Relaxed structures: PdNi3GeSi

Films of PdNi3GeSi with (11-20) faces were cut to different thicknesses. Each has the bulk's composition, and bare surfaces. The in-plane lattice was held at the bulk's, and all atoms relaxed.

PdNi3GeSi (P3m1), relaxed in r2SCAN:
{"group": "P3m1", "cell": {"a": 3.959, "c": 5.298}, "sites": [["Ge", "1b", "1/3", "2/3", 0.234], ["Ni", "1a", 0, 0, 0.2247], ["Ni", "1b", "1/3", "2/3", 0.7645], ["Ni", "1c", "2/3", "1/3", 0.9944], ["Pd", "1c", "2/3", "1/3", 0.5037], ["Si", "1a", 0, 0, 0.7788]]}

The (11-20) surface of PdNi3GeSi (P3m1), 4.0 Å film, relaxed in r2SCAN:
12
Lattice="5.2991 0 0 0 6.857 0 0 0 14.981" pbc="T T F"
Ni 1.106 3.567 6.318
Ge 4.023 3.237 6.354
Ni 4.248 5.665 6.435
Ni 0.017 1.124 6.657
Si 1.207 5.9 6.669
Pd 2.648 1.078 6.757
Pd 2.648 4.507 8.224
Si 1.207 2.471 8.312
Ni 0.017 4.553 8.324
Ni 4.248 2.237 8.546
Ge 4.023 6.665 8.627
Ni 1.106 0.139 8.663

The (11-20) surface of PdNi3GeSi (P3m1), 4.0 Å film, relaxed in PBEsol:
12
Lattice="5.2254 0 0 0 6.8622 0 0 0 14.981" pbc="T T F"
Ni 1.151 3.547 6.325
Ge 3.953 3.258 6.362
Ni 4.134 5.683 6.438
Ni 0.011 1.12 6.673
Pd 2.607 1.09 6.706
Si 1.207 5.889 6.657
Si 1.207 2.458 8.324
Pd 2.607 4.521 8.275
Ni 0.011 4.551 8.308
Ni 4.134 2.252 8.543
Ge 3.953 6.689 8.619
Ni 1.151 0.116 8.656

The (11-20) surface of PdNi3GeSi (P3m1), 5.9 Å film, relaxed in r2SCAN:
18
Lattice="5.2991 0 0 0 6.857 0 0 0 16.962" pbc="T T F"
Pd 2.639 1.09 6.291
Ge 4.091 3.217 6.373
Ni 1.187 3.551 6.485
Ni 4.241 5.578 6.508
Si 1.182 5.894 6.638
Ni 0.032 1.163 6.869
Ni 1.733 0.237 8.481
Ni 3.529 2.257 8.481
Si 1.194 2.434 8.481
Ni 5.182 4.338 8.481
Pd 2.542 4.673 8.481
Ge 4.12 6.788 8.481
Ni 0.032 1.163 10.093
Si 1.182 5.894 10.324
Ni 1.187 3.551 10.477
Ni 4.241 5.578 10.454
Ge 4.091 3.217 10.589
Pd 2.639 1.09 10.671

The (11-20) surface of PdNi3GeSi (P3m1), 5.9 Å film, relaxed in PBEsol:
18
Lattice="5.2254 0 0 0 6.8622 0 0 0 16.962" pbc="T T F"
Pd 2.596 1.08 6.332
Ge 4.019 3.241 6.371
Ni 1.236 3.524 6.499
Ni 4.134 5.607 6.501
Si 1.186 5.871 6.6
Ni 0.014 1.165 6.811
Ni 1.614 0.19 8.481
Ni 3.516 2.273 8.481
Si 1.141 2.408 8.481
Ni 5.169 4.42 8.481
Pd 2.552 4.672 8.481
Ge 4.055 6.818 8.481
Ni 0.014 1.165 10.151
Si 1.186 5.871 10.362
Ni 1.236 3.524 10.462
Ni 4.134 5.607 10.461
Pd 2.596 1.08 10.63
Ge 4.019 3.241 10.591

The (11-20) surface of PdNi3GeSi (P3m1), 7.9 Å film, relaxed in r2SCAN:
24
Lattice="5.2991 0 0 0 6.857 0 0 0 18.9429" pbc="T T F"
Ge 3.994 3.196 6.248
Ni 4.348 5.527 6.414
Ni 0.995 3.561 6.464
Pd 2.563 1.18 6.592
Si 1.23 5.876 6.627
Ni 5.292 1.095 6.734
Pd 2.693 4.552 8.202
Si 1.094 2.317 8.374
Ge 4.016 6.838 8.363
Ni 4.013 2.341 8.566
Ni 0.077 4.637 8.6
Ni 1.479 0.022 8.672
Ni 0.077 1.209 10.343
Ni 1.479 3.451 10.271
Ni 4.013 5.769 10.377
Ge 4.016 3.41 10.58
Si 1.094 5.746 10.569
Pd 2.693 1.124 10.741
Ni 5.292 4.523 12.209
Si 1.23 2.447 12.316
Pd 2.563 4.608 12.351
Ni 0.995 0.132 12.479
Ni 4.348 2.098 12.529
Ge 3.994 6.625 12.695

The (11-20) surface of PdNi3GeSi (P3m1), 7.9 Å film, relaxed in PBEsol:
24
Lattice="5.2254 0 0 0 6.8622 0 0 0 18.9429" pbc="T T F"
Ge 3.904 3.222 6.281
Ni 4.245 5.558 6.416
Ni 1.015 3.564 6.462
Pd 2.558 1.123 6.58
Si 1.233 5.876 6.601
Ni 0.001 1.121 6.722
Pd 2.64 4.577 8.252
Si 1.137 2.311 8.365
Ge 4.01 6.848 8.381
Ni 3.91 2.336 8.561
Ni 0.051 4.624 8.592
Ni 1.422 0.013 8.665
Ni 1.422 3.444 10.278
Ni 0.051 1.193 10.351
Ni 3.91 5.767 10.382
Ge 4.01 3.417 10.562
Si 1.137 5.743 10.578
Pd 2.64 1.146 10.691
Ni 0.001 4.553 12.221
Si 1.233 2.445 12.342
Pd 2.558 4.554 12.363
Ni 1.015 0.133 12.481
Ni 4.245 2.127 12.527
Ge 3.904 6.653 12.662
